Crystal record: CsLaHfZrO6 (Cm)

CsLaHfZrO6 was derived from CsLaZr2O6 (Cm; itself made from BaTiO3 by substitution) by making a 1 + 1 superlattice of Zr and Hf (100) planes (on the ordered crystal's own axes).

How was it computed?
We optimised the atoms and lattice with plane-wave PBE in our DFT code, keeping the symmetry. We then ran the hybrid HSE06@PBE (GPAW) on the result. For comparison we relaxed it with the machine-learned potential MACE-MPA-0+D3(BJ).

Computing times, on virtual CPUs of a shared Intel Xeon (Granite Rapids) server
Method | k-points | One run
PBE (our DFT code) | 6×6×3 | 2.2 min on 1 CPU
r2SCAN (our DFT code) | 6×6×3 | 86 s on 1 CPU
HSE06@PBE (GPAW) | 3×3×2 | not given
MACE-MPA-0+D3(BJ) | n/a | under 1 s on 1 CPU
One run is the wall time to compute the 10-atom cell from scratch, at fixed geometry with those k-points, plus any analysis of its bands, orbitals and charges, which differs between methods.

The HSE06@PBE k-mesh misses a band edge, which was reached by a step of 0.21 eV along the PBE bands.

Where are the atoms?
Monoclinic, Cm (No. 8), with a = 5.976 Å, b = 5.925 Å, c = 8.384 Å, β = 90.0°
O 4b (0.264, 0.254, 0.212), 2a (0.508, 0, 0.496), 4b (0.266, 0.255, 0.783), 2a (0.533, 0, 0.998)
Hf 2a (0.499, 0, 0.246)
Zr 2a (0.499, 0, 0.747)
Cs 2a (0.005, 0, 0.496)
La 2a (0.955, 0, 0.997)

La has 5 O at 2.52 to 2.58 Å.

What is known of its stability?
At 0 K, MACE-MPA-0+D3(BJ) finds it unstable, with imaginary vibration at the zone centre (down to 38i cm⁻¹).

What does the calculation predict?
Property | Method and value
Band gap (eV) | PBE gives 3.15, HSE06@PBE gives 5.13
Formation energy (eV/atom) | PBE gives −3.135, MACE-MPA-0+D3(BJ) gives −3.394
Volume per atom (Å³) | PBE gives 14.85, MACE-MPA-0+D3(BJ) gives 14.64
Harmonic-mean hole mass (m_e) | PBE gives 1.49

In PBE the gap is indirect; the valence edge is mainly O p; the conduction edge is mainly Zr d.